Relaxed structures from a DFT study of Si on O's site in ZrO2 (P21/c)

They can include metastable forms and reference structures, such as a clean host or a free molecule. Learned potentials proposed many of the starting structures, and made any amorphous part.

A periodic cell (O95SiZr48, charge -3, atomic moments summing to 0.7 μB), relaxed in r2SCAN:
144
Lattice="-4.2916 10.4506 -5.2504 -4.2916 -10.4506 -5.2504 -6.8758 0 10.5295" pbc="T T T"
Zr -7.598 0.335 -8.845
O -8.752 -1.34 -7.74
O -6.891 -4.319 -7.079
Si -6.183 1.959 -7.124
Zr -10.336 -0.235 -6.757
Zr -8.103 -2.842 -6.352
Zr -8.407 2.514 -6.266
O -6.396 -1.712 -6.026
O -6.863 4.175 -5.661
O -4.534 -3.975 -5.381
O -4.538 6.463 -5.377
O -4.519 -9.149 -5.324
O -4.378 1.122 -5.293
O -9.88 1.218 -5.288
O -9.208 -1.301 -5.123
O -7.312 6.959 -4.458
O -7.356 -3.489 -4.429
Zr -5.777 2.71 -4.435
O -7.606 1.828 -4.333
Zr -5.627 -7.602 -4.142
Zr -10.803 -2.416 -4.148
Zr -5.635 -2.372 -4.137
Zr -5.576 8.08 -4.148
Zr -3.404 -4.975 -3.753
Zr -8.365 5.358 -3.776
Zr -8.562 -5 -3.726
Zr -8.607 0.196 -3.709
Zr -3.355 0.211 -3.684
Zr -3.435 5.396 -3.739
O -6.816 -0.836 -3.451
O -6.857 -6.088 -3.45
O -11.974 -0.897 -3.439
O -6.776 4.195 -3.249
O -4.994 -3.847 -2.756
O -5.041 -9.086 -2.69
O -10.134 -3.88 -2.726
O -10.157 1.327 -2.697
O -4.973 1.369 -2.749
O -4.953 6.576 -2.739
O -4.575 -6.478 -2.518
O -9.66 -1.352 -2.492
O -4.488 -1.32 -2.5
O -9.639 3.847 -2.474
O -4.364 3.955 -2.42
O -2.586 -4.189 -1.953
O -12.911 0.897 -1.89
O -7.823 -4.335 -1.814
O -7.818 0.842 -1.775
O -2.607 0.891 -1.793
O -7.731 6.084 -1.84
Zr -6.118 -5.398 -1.514
Zr -11.228 -0.216 -1.5
Zr -6.062 -0.188 -1.522
Zr -6.014 4.948 -1.494
Zr -8.981 -2.814 -1.08
Zr -3.796 -2.816 -1.121
Zr -8.972 2.387 -1.078
Zr -3.824 2.403 -1.124
Zr -8.945 7.556 -1.125
O -7.278 -6.976 -0.834
O -12.424 -1.717 -0.765
O -7.235 -1.747 -0.821
O -2.089 -1.683 -0.783
O -2.072 3.489 -0.808
O -7.234 8.678 -0.818
O -7.255 3.498 -0.729
O -5.35 -3.93 -0.161
O -10.544 -3.956 -0.098
O -10.502 1.243 -0.112
O -5.387 1.274 -0.114
O -10.539 6.471 -0.118
O -5.378 6.484 -0.098
O -10.07 -6.493 0.122
O -10.066 -1.298 0.116
O -4.906 -1.255 0.118
O -10.058 3.929 0.144
O -4.908 3.937 0.149
O -5.117 -6.432 0.195
O -13.219 1.535 0.591
O -8.276 -8.704 0.82
O -13.368 -3.524 0.827
O -8.185 -3.522 0.805
O -8.163 1.706 0.825
O -3.066 1.744 0.827
O -8.205 6.918 0.8
Zr -11.66 -2.411 1.113
Zr -6.422 -2.447 1.099
Zr -6.482 2.83 1.133
Zr -6.55 -7.642 1.165
Zr -11.673 2.776 1.175
Zr -9.408 -5.008 1.534
Zr -9.312 0.177 1.504
Zr -4.229 0.212 1.526
Zr -9.437 5.411 1.554
O -12.806 4.446 1.749
O -7.601 -0.93 1.823
O -2.509 -0.886 1.821
O -7.673 4.343 1.846
O -7.719 -6.133 1.853
O -12.844 -0.943 1.94
O -10.976 -3.903 2.522
O -5.769 -3.94 2.479
O -10.735 1.265 2.477
O -5.807 1.324 2.515
O -10.966 6.578 2.524
O -10.499 -6.568 2.748
O -10.393 -1.405 2.714
O -5.295 -1.392 2.743
O -10.423 3.907 2.758
O -5.351 3.878 2.759
O -10.478 9.11 2.774
O -8.618 -4.351 3.428
O -3.516 0.837 3.459
O -8.561 0.855 3.475
O -8.625 6.126 3.45
Zr -12.075 -5.452 3.737
Zr -6.893 -5.478 3.748
Zr -6.886 -0.255 3.739
Zr -12.189 4.903 3.738
Zr -6.929 5.001 3.743
Zr -11.928 -0.359 3.754
Zr -9.822 -8.074 4.15
Zr -9.8 -2.87 4.162
Zr -9.843 2.374 4.152
Zr -4.685 2.375 4.15
Zr -9.863 7.592 4.182
O -8.11 -6.954 4.463
O -8.084 -1.753 4.454
O -8.11 3.488 4.456
O -6.262 1.243 5.151
O -10.903 -6.509 5.392
O -10.868 -1.357 5.433
O -5.757 -1.304 5.378
O -10.979 3.904 5.382
O -10.91 9.186 5.4
O -9.054 -3.497 6.03
O -9.032 1.728 6.103
Zr -7.337 -2.408 6.377
Zr -7.35 2.825 6.367
Zr -5.125 0.2 6.774
O -8.505 -0.899 7.119
O -8.536 4.346 7.073
O -6.685 1.337 7.795
Zr -7.738 -0.213 9.046

A periodic cell (O95SiZr48, charge -2), relaxed in r2SCAN:
144
Lattice="-4.2916 10.4506 -5.2504 -4.2916 -10.4506 -5.2504 -6.8758 0 10.5295" pbc="T T T"
Zr -7.66 0.158 -8.96
O -8.884 -1.475 -7.905
O -6.976 -4.459 -7.025
Zr -10.254 -0.191 -6.785
Zr -7.962 -2.721 -6.376
Si -7.363 0.184 -6.305
Zr -8.257 2.505 -6.265
O -5.923 -2.202 -6.246
O -6.399 3.432 -6.078
O -4.541 -9.199 -5.371
O -4.53 6.476 -5.374
O -4.438 -4.068 -5.31
O -9.883 1.349 -5.305
O -4.467 1.274 -5.342
O -9.292 -1.324 -5.112
O -7.348 -3.399 -4.426
Zr -5.631 -7.611 -4.156
Zr -5.561 -2.424 -4.173
Zr -5.644 8.02 -4.178
Zr -10.789 -2.388 -4.148
O -7.577 2.06 -4.129
Zr -5.686 2.815 -4.138
Zr -8.542 -4.966 -3.764
Zr -8.49 0.231 -3.787
Zr -3.368 -5.041 -3.706
Zr -3.362 0.234 -3.716
Zr -3.395 5.426 -3.72
Zr -8.536 5.46 -3.701
O -6.81 -6.047 -3.477
O -6.736 4.488 -3.493
O -11.967 -0.858 -3.423
O -6.771 -0.9 -3.44
O -4.999 -9.043 -2.779
O -4.939 6.542 -2.75
O -10.126 -3.883 -2.739
O -4.952 -3.868 -2.735
O -10.134 1.343 -2.692
O -4.978 1.328 -2.742
O -4.517 -6.519 -2.508
O -9.632 -1.345 -2.513
O -4.444 -1.342 -2.514
O -4.488 3.843 -2.528
O -9.627 3.888 -2.482
O -2.643 -4.387 -1.768
O -7.806 -4.328 -1.825
O -12.949 0.847 -1.752
O -7.8 0.802 -1.765
O -2.637 0.856 -1.792
O -7.79 6.087 -1.777
Zr -6.1 -5.406 -1.523
Zr -11.188 -0.218 -1.512
Zr -6.053 -0.236 -1.525
Zr -6.011 5.053 -1.531
Zr -8.981 -2.809 -1.101
Zr -3.826 -2.825 -1.109
Zr -8.935 2.375 -1.116
Zr -3.826 2.386 -1.107
Zr -8.952 7.637 -1.086
O -2.078 -1.762 -0.853
O -2.066 3.442 -0.854
O -7.204 3.472 -0.855
O -7.263 -6.931 -0.805
O -12.366 -1.779 -0.809
O -7.232 -1.765 -0.813
O -7.256 8.728 -0.825
O -10.544 -3.951 -0.101
O -5.416 -3.931 -0.118
O -10.533 1.267 -0.084
O -5.394 1.267 -0.114
O -10.546 6.487 -0.089
O -5.355 6.512 -0.125
O -10.055 -6.479 0.125
O -10.047 -1.262 0.105
O -4.913 -1.262 0.11
O -10.054 3.946 0.139
O -4.895 3.97 0.104
O -4.985 -6.418 0.152
O -8.222 -3.479 0.836
O -3.128 -3.433 0.839
O -8.203 1.757 0.827
O -3.093 1.777 0.825
O -8.233 6.962 0.834
O -8.272 -8.662 0.872
O -13.387 -3.459 0.884
O -13.385 1.749 0.909
Zr -11.624 -2.403 1.129
Zr -6.478 -2.397 1.108
Zr -11.63 2.802 1.131
Zr -6.466 2.837 1.093
Zr -6.5 -7.629 1.156
Zr -9.396 -5.009 1.547
Zr -9.373 0.212 1.521
Zr -4.229 0.221 1.541
Zr -9.403 5.434 1.542
O -7.677 -6.08 1.849
O -12.713 -0.796 1.786
O -7.633 -0.845 1.796
O -2.522 -0.843 1.775
O -12.795 4.351 1.838
O -7.657 4.356 1.807
O -10.98 -3.927 2.54
O -5.824 -3.876 2.531
O -10.943 1.319 2.544
O -5.827 1.355 2.522
O -10.97 6.556 2.543
O -10.356 -1.437 2.694
O -5.339 -1.343 2.747
O -5.325 3.889 2.732
O -10.482 -6.592 2.77
O -10.485 3.859 2.766
O -10.477 9.091 2.759
O -8.644 -4.374 3.484
O -8.646 0.849 3.469
O -3.481 0.889 3.452
O -8.649 6.071 3.476
Zr -6.91 -0.226 3.744
Zr -6.898 5.006 3.732
Zr -12.073 -5.456 3.754
Zr -6.904 -5.454 3.762
Zr -11.878 -0.278 3.763
Zr -12.068 4.976 3.77
Zr -9.839 -8.075 4.199
Zr -9.826 -2.871 4.183
Zr -9.812 2.395 4.19
Zr -4.664 2.389 4.152
Zr -9.822 7.614 4.178
O -8.073 -1.775 4.438
O -8.074 3.474 4.442
O -8.09 -6.991 4.468
O -6.255 1.265 5.147
O -10.909 -6.542 5.403
O -10.81 -1.265 5.414
O -5.764 -1.264 5.384
O -10.932 3.951 5.385
O -10.911 9.159 5.362
O -9.056 -3.487 6.131
O -9.043 1.756 6.112
Zr -7.337 -2.401 6.376
Zr -7.317 2.834 6.376
Zr -5.107 0.219 6.799
O -8.49 -0.848 7.071
O -8.505 4.363 7.059
O -6.678 1.335 7.79
Zr -7.76 -0.226 9.009

A periodic cell (O47SiZr24), relaxed in r2SCAN:
72
Lattice="6.0144 -5.2253 -5.2696 6.0144 5.2253 -5.2696 3.4302 0 10.5104" pbc="T T T"
O 8.478 0.837 -7.055
Zr 10.209 -0.271 -6.763
Zr 7.338 -2.861 -6.365
Zr 7.343 2.388 -6.366
O 9.052 -1.783 -6.066
O 10.751 1.219 -5.303
O 11.439 -1.272 -5.179
O 6.279 -1.303 -5.114
O 6.233 3.983 -5.146
O 8.24 -3.75 -4.642
O 8.005 1.835 -4.39
Zr 9.837 -2.458 -4.16
Zr 9.757 2.837 -4.101
Zr 6.86 -4.978 -3.715
Zr 6.917 0.212 -3.733
Zr 12.047 0.182 -3.749
O 8.724 -0.708 -3.568
O 5.339 1.373 -2.754
O 5.218 -3.944 -2.673
O 10.48 1.327 -2.714
O 5.709 -1.286 -2.505
O 11.042 -1.347 -2.531
O 5.827 3.905 -2.518
Si 8.299 -3.113 -2.182
O 2.512 0.911 -1.914
O 7.661 0.821 -1.784
O 12.845 0.874 -1.849
Zr 9.423 -0.233 -1.591
Zr 4.191 -0.155 -1.522
Zr 14.553 -0.235 -1.548
Zr 6.13 -2.783 -1.059
Zr 6.503 2.407 -1.127
O 8.133 -1.883 -0.884
O 3.064 -1.744 -0.797
O 8.218 3.549 -0.808
O 4.969 1.287 -0.162
O 10.071 1.23 -0.136
O 10.465 -1.323 0.073
O 5.314 -1.235 0.152
O 7.178 -3.542 0.738
O 7.291 1.735 0.777
O 12.398 1.689 0.809
Zr 8.949 -2.475 1.105
Zr 8.987 2.83 1.099
Zr 6.149 0.207 1.475
Zr 11.18 0.178 1.509
O 7.827 -0.939 1.787
O 12.9 -0.927 1.815
O 7.794 4.333 1.815
O 2.566 -0.876 1.925
O 9.601 -3.909 2.504
O 4.716 1.253 2.457
O 9.631 1.326 2.49
O 5.001 -1.399 2.734
O 10.129 -1.384 2.727
O 10.118 3.871 2.743
O 6.905 0.853 3.435
Zr 3.503 -0.287 3.727
Zr 8.576 -0.247 3.735
Zr 5.661 2.359 4.117
Zr 5.644 -2.876 4.166
O 7.353 3.483 4.434
O 7.376 -1.761 4.453
O 4.072 1.233 5.145
O 9.207 1.246 5.127
O 9.195 -3.946 5.173
O 4.572 -1.316 5.385
O 6.393 1.714 6.028
Zr 8.108 2.83 6.35
Zr 8.09 -2.394 6.367
Zr 5.198 0.209 6.754
O 6.883 -0.895 7.062

A periodic cell (O47SiZr24), relaxed in r2SCAN:
72
Lattice="6.0144 -5.2253 -5.2696 6.0144 5.2253 -5.2696 3.4302 0 10.5104" pbc="T T T"
O 8.548 0.914 -7.068
Zr 10.326 -0.185 -6.739
Zr 7.317 -2.783 -6.376
Zr 7.348 2.415 -6.377
O 9.028 -1.718 -6.086
O 10.723 1.37 -5.33
O 6.235 -1.241 -5.174
O 6.25 3.993 -5.159
O 11.263 -1.385 -5.132
O 8.012 -3.445 -4.391
O 7.999 1.851 -4.379
Zr 9.76 -2.407 -4.146
Zr 9.775 2.848 -4.118
Zr 12.001 0.127 -3.777
Zr 6.888 0.242 -3.752
O 8.635 -0.81 -3.497
O 5.363 -3.816 -2.776
O 10.427 1.318 -2.728
O 5.312 1.395 -2.745
O 5.748 -1.258 -2.583
O 10.934 -1.359 -2.519
O 5.885 3.917 -2.507
O 12.853 0.912 -1.936
O 7.561 0.759 -1.782
O 2.469 0.907 -1.809
Zr 14.556 -0.206 -1.591
Zr 4.19 -0.152 -1.532
Zr 9.362 -0.211 -1.54
Zr 6.287 -2.661 -1.138
Zr 6.515 2.388 -1.116
O 8.399 3.208 -0.988
O 8.207 -1.798 -0.919
O 3.025 -1.678 -0.78
Si 7.415 -4.84 -0.625
O 10.099 1.224 -0.105
O 4.881 1.263 -0.113
O 10.542 -1.27 0.1
O 5.344 -1.225 0.098
O 7.269 -3.505 0.657
O 7.236 1.749 0.797
O 12.426 1.708 0.761
Zr 8.997 -2.362 1.039
Zr 8.985 2.817 1.047
Zr 0.861 0.21 1.495
Zr 6.066 0.237 1.479
Zr 11.235 0.222 1.533
O 7.798 -0.868 1.743
O 12.977 -0.85 1.845
O 2.648 -0.722 1.879
O 7.736 4.234 1.854
O 9.601 -3.857 2.451
O 4.5 1.328 2.51
O 9.643 1.356 2.485
O 5.071 -1.437 2.665
O 10.111 -1.326 2.715
O 10.117 3.905 2.714
O 6.807 0.881 3.415
Zr 3.643 -0.235 3.737
Zr 8.534 -0.2 3.697
Zr 5.633 -2.896 4.121
Zr 5.668 2.433 4.144
O 7.348 -1.724 4.402
O 7.342 3.553 4.476
O 9.176 -3.941 5.096
O 4.143 1.299 5.125
O 9.183 1.289 5.105
O 4.599 -1.27 5.36
O 6.407 1.761 6.075
Zr 8.082 -2.356 6.307
Zr 8.111 2.863 6.367
Zr 5.191 0.246 6.772
O 6.878 -0.868 7.064

A periodic cell (O47SiZr24), relaxed in r2SCAN:
72
Lattice="6.0144 -5.2253 -5.2696 6.0144 5.2253 -5.2696 3.4302 0 10.5104" pbc="T T T"
O 8.493 0.823 -7.062
Zr 10.227 -0.241 -6.772
Zr 7.332 -2.815 -6.362
Zr 7.346 2.379 -6.387
O 9.099 -1.814 -6.076
O 10.803 1.248 -5.33
O 11.487 -1.233 -5.204
O 6.225 3.928 -5.189
O 6.283 -1.312 -5.115
O 8.014 1.829 -4.437
O 8.151 -3.541 -4.311
Zr 9.964 -2.388 -4.164
Zr 9.774 2.814 -4.129
Zr 12.071 0.224 -3.762
Zr 6.928 0.225 -3.749
O 8.756 -0.678 -3.616
O 5.325 1.373 -2.759
O 5.281 -3.928 -2.684
O 10.516 1.344 -2.739
O 11.079 -1.328 -2.551
Si 8.236 -3.173 -2.491
O 5.71 -1.264 -2.517
O 5.829 3.895 -2.54
O 7.695 0.898 -1.867
O 12.882 0.921 -1.882
O 2.461 0.87 -1.788
Zr 9.386 -0.283 -1.596
Zr 14.553 -0.234 -1.574
Zr 4.192 -0.163 -1.518
Zr 6.248 -2.719 -1.051
Zr 6.514 2.392 -1.148
O 3.069 -1.766 -0.831
O 8.217 3.559 -0.834
O 8.047 -1.549 -0.652
O 10.083 1.219 -0.155
O 4.96 1.306 -0.166
O 10.519 -1.331 0.073
O 5.299 -1.221 0.15
O 7.269 -3.597 0.646
O 7.308 1.702 0.744
O 12.407 1.687 0.81
Zr 8.954 -2.423 1.058
Zr 8.992 2.826 1.078
Zr 0.782 0.122 1.515
Zr 6.171 0.187 1.481
Zr 11.194 0.179 1.495
O 2.571 -0.886 1.846
O 12.931 -0.907 1.806
O 7.795 4.317 1.809
O 7.776 -1.009 1.925
O 4.725 1.257 2.429
O 9.611 -3.893 2.496
O 9.638 1.319 2.476
O 4.981 -1.384 2.737
O 10.148 -1.376 2.737
O 10.115 3.869 2.724
O 6.907 0.875 3.439
Zr 3.474 -0.272 3.68
Zr 8.56 -0.258 3.753
Zr 5.643 2.363 4.109
Zr 5.634 -2.869 4.16
O 7.337 3.493 4.433
O 7.361 -1.746 4.506
O 4.058 1.235 5.109
O 9.202 1.239 5.127
O 9.233 -3.972 5.164
O 4.563 -1.306 5.382
O 6.365 1.715 6.055
Zr 8.077 2.801 6.332
Zr 8.084 -2.387 6.388
Zr 5.166 0.207 6.77
O 6.871 -0.878 7.076

A periodic cell (O47SiZr24, charge +4), relaxed in r2SCAN:
72
Lattice="6.0144 -5.2253 -5.2696 6.0144 5.2253 -5.2696 3.4302 0 10.5104" pbc="T T T"
O 8.487 0.821 -7.044
Zr 10.203 -0.274 -6.8
Zr 7.308 -2.767 -6.374
Zr 7.344 2.387 -6.386
O 9.1 -1.821 -6.035
O 11.495 -1.269 -5.202
O 6.268 -1.239 -5.188
O 10.749 1.167 -5.233
O 6.246 3.955 -5.159
O 8.05 1.772 -4.402
Zr 10.087 -2.427 -4.27
O 7.987 -3.281 -4.173
Zr 9.725 2.863 -4.075
Zr 6.858 0.284 -3.789
Zr 12.082 0.179 -3.679
O 8.6 -1.078 -3.37
Si 7.762 -2.403 -2.675
O 5.353 1.283 -2.738
O 10.489 1.351 -2.7
O 5.296 -3.971 -2.638
O 6.161 -1.555 -2.624
O 10.994 -1.33 -2.558
O 5.841 3.862 -2.542
O 7.726 0.869 -1.869
O 12.875 0.922 -1.862
O 2.478 0.835 -1.67
Zr 14.57 -0.229 -1.554
Zr 4.168 -0.179 -1.489
Zr 9.473 -0.141 -1.492
Zr 6.579 2.385 -1.148
O 8.219 -1.801 -1.016
Zr 6.155 -2.924 -0.86
O 3.094 -1.789 -0.776
O 8.233 3.585 -0.83
O 4.96 1.269 -0.122
O 10.088 1.287 -0.097
O 5.358 -1.276 0.124
O 10.496 -1.279 0.09
O 7.293 -3.657 0.64
O 7.272 1.73 0.772
O 12.415 1.713 0.811
Zr 8.995 -2.453 1.061
Zr 8.99 2.84 1.108
Zr 0.778 0.142 1.522
Zr 6.122 0.209 1.522
Zr 11.198 0.201 1.528
O 7.771 -0.963 1.759
O 12.91 -0.92 1.827
O 2.577 -0.733 1.892
O 7.786 4.307 1.856
O 9.663 -3.886 2.489
O 9.622 1.336 2.503
O 4.487 1.361 2.506
O 10.105 -1.367 2.71
O 10.148 3.876 2.731
O 4.944 -1.336 2.756
O 6.811 0.863 3.416
Zr 8.546 -0.215 3.705
Zr 3.513 -0.225 3.76
Zr 5.655 -2.829 4.172
Zr 5.653 2.4 4.156
O 7.368 -1.733 4.466
O 7.341 3.507 4.466
O 4.059 1.261 5.133
O 9.183 1.28 5.125
O 9.241 -3.949 5.162
O 4.58 -1.258 5.384
O 6.371 1.712 6.085
Zr 8.094 -2.433 6.316
Zr 8.081 2.806 6.347
Zr 5.22 0.193 6.806
O 7.041 -0.867 7.14

A periodic cell (O47SiZr24, charge +4), relaxed in r2SCAN:
72
Lattice="6.0144 -5.2253 -5.2696 6.0144 5.2253 -5.2696 3.4302 0 10.5104" pbc="T T T"
O 8.469 0.893 -7.087
Zr 10.123 -0.118 -6.843
Zr 7.353 -2.777 -6.419
Zr 7.291 2.425 -6.371
O 9.209 -1.757 -6.091
O 10.84 1.312 -5.369
O 11.748 -1.085 -5.316
O 6.282 -1.265 -5.191
O 6.215 3.967 -5.169
O 8.078 -3.419 -4.376
O 8.028 1.812 -4.407
Zr 9.788 -2.402 -4.172
Zr 9.767 2.842 -4.17
Zr 6.91 0.192 -3.79
Zr 12.046 0.328 -3.65
O 8.692 -0.808 -3.539
O 5.319 1.38 -2.773
O 5.508 -3.877 -2.743
O 10.449 1.378 -2.71
O 10.991 -1.344 -2.622
O 5.786 -1.311 -2.55
O 6.08 3.989 -2.403
O 7.642 0.742 -1.803
O 2.489 0.898 -1.82
O 12.813 0.865 -1.799
Zr 4.172 -0.23 -1.564
Zr 9.425 -0.246 -1.572
Zr 14.554 -0.196 -1.598
Zr 6.405 -2.714 -1.059
Zr 6.441 2.128 -1.141
Si 6.961 4.743 -1.103
O 8.271 -1.921 -0.984
O 8.148 3.569 -0.886
O 3.004 -1.704 -0.779
O 4.888 1.263 -0.114
O 10.039 1.268 -0.119
O 10.552 -1.267 0.038
O 5.378 -1.264 0.066
O 7.182 -3.397 0.836
O 7.248 1.743 0.762
O 12.412 1.733 0.814
Zr 8.987 -2.415 1.049
Zr 8.974 2.828 1.128
Zr 0.88 0.222 1.34
Zr 6.115 0.202 1.494
Zr 11.175 0.224 1.46
O 7.844 -0.842 1.722
O 7.798 4.414 1.743
O 13.036 -0.824 1.779
O 2.643 -0.732 1.888
O 9.628 -3.857 2.47
O 4.482 1.342 2.498
O 9.618 1.362 2.488
O 5.032 -1.359 2.702
O 10.159 -1.328 2.689
O 10.109 3.894 2.71
O 6.778 0.838 3.416
Zr 3.672 -0.203 3.673
Zr 8.537 -0.22 3.69
Zr 5.642 2.426 4.101
Zr 5.641 -2.843 4.192
O 7.368 -1.739 4.429
O 7.376 3.456 4.364
O 9.232 -3.931 5.068
O 4.052 1.248 5.11
O 9.176 1.264 5.109
O 4.513 -1.293 5.33
O 6.34 1.763 6.038
Zr 8.12 -2.374 6.326
Zr 8.036 2.783 6.275
Zr 5.175 0.218 6.772
O 6.894 -0.878 7.052

A periodic cell (O47SiZr24, charge -1, atomic moments summing to 0.7 μB), relaxed in r2SCAN:
72
Lattice="6.0144 -5.2253 -5.2696 6.0144 5.2253 -5.2696 3.4302 0 10.5104" pbc="T T T"
O 8.557 0.854 -7.088
Zr 10.362 -0.215 -6.776
Zr 7.347 -2.829 -6.406
Zr 7.373 2.378 -6.408
O 9.06 -1.765 -6.126
O 10.725 1.324 -5.355
O 11.295 -1.416 -5.164
O 6.272 -1.28 -5.216
O 6.279 3.946 -5.19
O 8.041 -3.473 -4.424
O 8.024 1.81 -4.412
Zr 9.791 -2.445 -4.182
Zr 9.817 2.802 -4.149
Zr 12.031 0.103 -3.799
Zr 6.915 0.197 -3.786
O 8.662 -0.851 -3.525
O 5.372 -3.868 -2.795
O 5.338 1.346 -2.778
O 10.445 1.284 -2.744
O 5.783 -1.301 -2.634
O 5.892 3.852 -2.551
O 10.948 -1.398 -2.543
O 12.858 0.847 -1.919
O 7.585 0.719 -1.814
O 2.495 0.856 -1.839
Zr 9.388 -0.255 -1.562
Zr 4.221 -0.202 -1.572
Zr 6.31 -2.706 -1.154
Zr 11.659 2.308 -1.175
Zr 6.538 2.352 -1.152
O 8.442 3.148 -1.044
O 8.224 -1.825 -0.925
O 3.067 -1.746 -0.848
Si 7.434 -4.846 -0.673
O 4.902 1.231 -0.152
O 10.117 1.185 -0.127
O 10.565 -1.302 0.07
O 5.364 -1.246 0.076
O 7.238 -3.499 0.735
O 7.254 1.72 0.757
O 12.439 1.686 0.751
Zr 9.004 -2.417 1.012
Zr 9.004 2.806 1.001
Zr 0.92 0.166 1.487
Zr 6.085 0.203 1.457
Zr 11.253 0.187 1.503
O 7.836 -0.878 1.711
O 12.995 -0.886 1.805
O 2.708 -0.774 1.764
O 7.738 4.184 1.854
O 9.622 -3.904 2.425
O 4.525 1.296 2.473
O 9.667 1.331 2.456
O 5.1 -1.469 2.644
O 10.135 -1.374 2.679
O 10.14 3.871 2.677
O 6.84 0.849 3.388
Zr 3.586 -0.268 3.689
Zr 8.561 -0.239 3.661
Zr 8.561 4.977 3.661
Zr 5.683 2.389 4.117
O 7.388 -1.773 4.364
O 7.367 3.506 4.457
O 9.202 -3.98 5.074
O 9.205 1.244 5.078
O 4.186 1.281 5.096
O 4.637 -1.316 5.325
O 6.437 1.718 6.053
Zr 8.118 -2.405 6.275
Zr 8.137 2.825 6.336
Zr 5.21 0.202 6.731
O 6.911 -0.901 7.018

A periodic cell (O47SiZr24, charge +1, atomic moments summing to 0.6 μB), relaxed in r2SCAN:
72
Lattice="6.0144 -5.2253 -5.2696 6.0144 5.2253 -5.2696 3.4302 0 10.5104" pbc="T T T"
O 8.538 0.876 -7.078
Zr 10.289 -0.196 -6.79
Zr 7.345 -2.808 -6.387
Zr 7.344 2.39 -6.373
O 9.078 -1.744 -6.103
O 10.752 1.321 -5.345
O 11.349 -1.356 -5.157
O 6.262 -1.266 -5.159
O 6.267 3.964 -5.174
O 8.068 -3.455 -4.406
O 8.026 1.805 -4.393
Zr 9.8 -2.371 -4.164
Zr 9.81 2.814 -4.149
Zr 12.07 0.232 -3.803
Zr 6.903 0.21 -3.749
O 8.65 -0.828 -3.477
O 5.301 1.328 -2.757
O 5.438 -3.867 -2.746
O 10.452 1.335 -2.724
O 5.797 -1.341 -2.529
O 10.974 -1.33 -2.545
O 5.884 3.845 -2.516
O 7.631 0.825 -1.782
O 12.813 0.814 -1.841
O 2.486 0.866 -1.821
Zr 4.199 -0.244 -1.551
Zr 14.575 -0.201 -1.591
Zr 9.403 -0.221 -1.543
Zr 6.383 2.275 -1.126
Zr 6.395 -2.769 -1.034
Si 7.309 5.147 -0.995
O 8.251 -1.875 -0.921
O 8.09 3.606 -0.909
O 3.038 -1.737 -0.808
O 4.879 1.221 -0.12
O 10.046 1.292 -0.128
O 5.391 -1.266 0.061
O 10.556 -1.242 0.078
O 12.408 1.729 0.785
O 7.249 1.778 0.774
O 7.106 -3.245 0.971
Zr 8.963 -2.399 1.07
Zr 9.005 2.825 1.093
Zr 0.937 0.185 1.452
Zr 6.128 0.218 1.469
Zr 11.221 0.218 1.513
O 7.886 -0.76 1.717
O 7.812 4.37 1.742
O 2.73 -0.764 1.802
O 12.99 -0.843 1.787
O 9.623 -3.877 2.462
O 4.532 1.367 2.486
O 9.639 1.365 2.499
O 5.086 -1.404 2.661
O 10.128 -1.345 2.718
O 10.128 3.879 2.695
O 6.779 0.839 3.435
Zr 3.712 -0.152 3.65
Zr 8.541 -0.213 3.708
Zr 5.665 -2.885 4.127
Zr 5.671 2.459 4.138
O 7.388 -1.767 4.39
O 7.406 3.472 4.402
O 9.2 -3.954 5.098
O 4.113 1.302 5.124
O 9.191 1.26 5.12
O 4.533 -1.274 5.31
O 6.39 1.773 6.07
Zr 8.129 -2.403 6.332
Zr 8.116 2.832 6.336
Zr 5.206 0.232 6.762
O 6.91 -0.884 7.032
